Relaxed structures: YPt2Ga

The outermost plane of Pt on both faces of a (10-10) film of YPt2Ga was replaced by Ni, Pd or Au. The film has 24 atoms in its cell. They relaxed, at the in-plane lattice that an earlier step gave it.

A (10-10) film of YPt2Ga, about 11 Å thick (on the ordered crystal's own axes), relaxed in PBEsol:
24
Lattice="4.3305 0 0 0 8.9907 0 0 0 23.001" pbc="T T F"
Y 0 2.248 6.686
Pt 0 5.389 6.661
Pt 0 8.097 6.661
Ga 2.165 4.602 7.678
Ga 2.165 8.884 7.678
Pt 0 0.785 8.985
Pt 0 3.71 8.985
Y 0 6.743 9.071
Y 2.165 2.248 10.237
Pt 2.165 5.218 10.246
Pt 2.165 8.268 10.246
Ga 0 0 11.5
Ga 0 4.495 11.5
Pt 2.165 0.723 12.755
Pt 2.165 3.773 12.755
Y 2.165 6.743 12.764
Y 0 2.248 13.93
Pt 0 5.281 14.016
Pt 0 8.206 14.016
Ga 2.165 0.107 15.323
Ga 2.165 4.388 15.323
Pt 0 0.894 16.34
Pt 0 3.601 16.34
Y 0 6.743 16.315

A (10-10) film of YPt2Ga, about 11 Å thick (on the ordered crystal's own axes), with Ni for the outermost Pt, relaxed in PBEsol:
24
Lattice="4.3305 0 0 0 8.9907 0 0 0 22.6789" pbc="T T F"
Y 0 2.248 6.561
Ni 0 5.506 6.702
Ni 0 7.98 6.702
Ga 2.165 4.754 7.507
Ga 2.165 8.732 7.507
Pt 0 0.725 8.749
Pt 0 3.771 8.749
Y 0 6.743 8.987
Y 2.165 2.248 10.022
Pt 2.165 5.207 10.116
Pt 2.165 8.279 10.116
Ga 0 0 11.339
Ga 0 4.495 11.339
Pt 2.165 0.712 12.563
Pt 2.165 3.783 12.563
Y 2.165 6.743 12.657
Y 0 2.248 13.692
Pt 0 5.22 13.93
Pt 0 8.266 13.93
Ga 2.165 0.258 15.172
Ga 2.165 4.237 15.172
Ni 0 1.01 15.977
Ni 0 3.485 15.977
Y 0 6.743 16.117

A (10-10) film of YPt2Ga, about 11 Å thick (on the ordered crystal's own axes), with Pd for the outermost Pt, relaxed in PBEsol:
24
Lattice="4.3305 0 0 0 8.9907 0 0 0 22.6789" pbc="T T F"
Y 0 2.248 6.549
Pd 0 5.319 6.459
Pd 0 8.167 6.459
Ga 2.165 4.575 7.54
Ga 2.165 8.911 7.54
Pt 0 0.757 8.818
Pt 0 3.739 8.818
Y 0 6.743 8.873
Y 2.165 2.248 10.08
Pt 2.165 5.234 10.087
Pt 2.165 8.252 10.087
Ga 0 0 11.339
Ga 0 4.495 11.339
Pt 2.165 0.739 12.592
Pt 2.165 3.756 12.592
Y 2.165 6.743 12.599
Y 0 2.248 13.806
Pt 0 5.252 13.861
Pt 0 8.234 13.861
Ga 2.165 0.08 15.139
Ga 2.165 4.416 15.139
Y 0 6.743 16.13
Pd 0 0.824 16.22
Pd 0 3.672 16.22

A (10-10) film of YPt2Ga, about 11 Å thick (on the ordered crystal's own axes), with Au for the outermost Pt, relaxed in PBEsol:
24
Lattice="4.3305 0 0 0 8.9907 0 0 0 22.6789" pbc="T T F"
Au 0 5.369 6.334
Au 0 8.117 6.334
Y 0 2.248 6.557
Ga 2.165 0.083 7.509
Ga 2.165 4.413 7.509
Pt 0 0.773 8.853
Pt 0 3.722 8.853
Y 0 6.743 8.888
Pt 2.165 5.207 10.049
Pt 2.165 8.279 10.049
Y 2.165 2.248 10.129
Ga 0 0 11.339
Ga 0 4.495 11.339
Y 2.165 6.743 12.549
Pt 2.165 0.711 12.63
Pt 2.165 3.784 12.63
Y 0 2.248 13.791
Pt 0 5.268 13.826
Pt 0 8.218 13.826
Ga 2.165 4.578 15.17
Ga 2.165 8.908 15.17
Y 0 6.743 16.122
Au 0 0.874 16.345
Au 0 3.622 16.345
